Relaxed structures: Hf5Zr2N7

The amount of Ta in Hf5Zr2N7 was varied, by putting it in place of one Hf atom (site 3 of 3) in cells of 28 and 14 atoms. In each cell the atoms and the lattice relaxed.

Ta substituting for Hf (site 3 of 3) in Hf5Zr2N7 (Immm), 10% Ta, relaxed in PBE (VASP):
{"group": "C2/m", "cell": {"a": 5.558, "b": 22.541, "c": 5.56, "beta": 109.43}, "sites": [["Hf", "2b", 0, 0.5, 0], ["Hf", "4g", 0, 0.0703, 0], ["Hf", "4g", 0, 0.3569, 0], ["Hf", "4h", 0, 0.1419, 0.5], ["Hf", "4h", 0, 0.4298, 0.5], ["N", "4i", 0.2478, 0.5, 0.7521], ["N", "8j", 0.2481, 0.4285, 0.2481], ["N", "8j", 0.2497, 0.2112, 0.7495], ["N", "8j", 0.2499, 0.14, 0.2508], ["Ta", "2c", 0, 0, 0.5], ["Zr", "4g", 0, 0.2146, 0], ["Zr", "4h", 0, 0.2851, 0.5]]}

Ta substituting for Hf (site 3 of 3) in Hf5Zr2N7 (Immm), 20% Ta, relaxed in PBE (VASP):
14
Lattice="-3.206 0 0 0 4.5324 0 1.603 -2.2662 -11.2369" pbc="T T T"
Hf -1.603 2.266 -9.678
N -1.603 0 -9.637
N 0 2.266 -8.098
Hf 0 0 -8.043
N -1.603 0 -6.498
Zr -1.603 2.266 -6.412
Zr 0 0 -4.825
N 0 2.266 -4.739
Hf -1.603 2.266 -3.194
N -1.603 0 -3.139
Hf 0 0 -1.559
N 0 2.266 -1.6
N -1.603 0 0
Ta -1.603 2.266 0
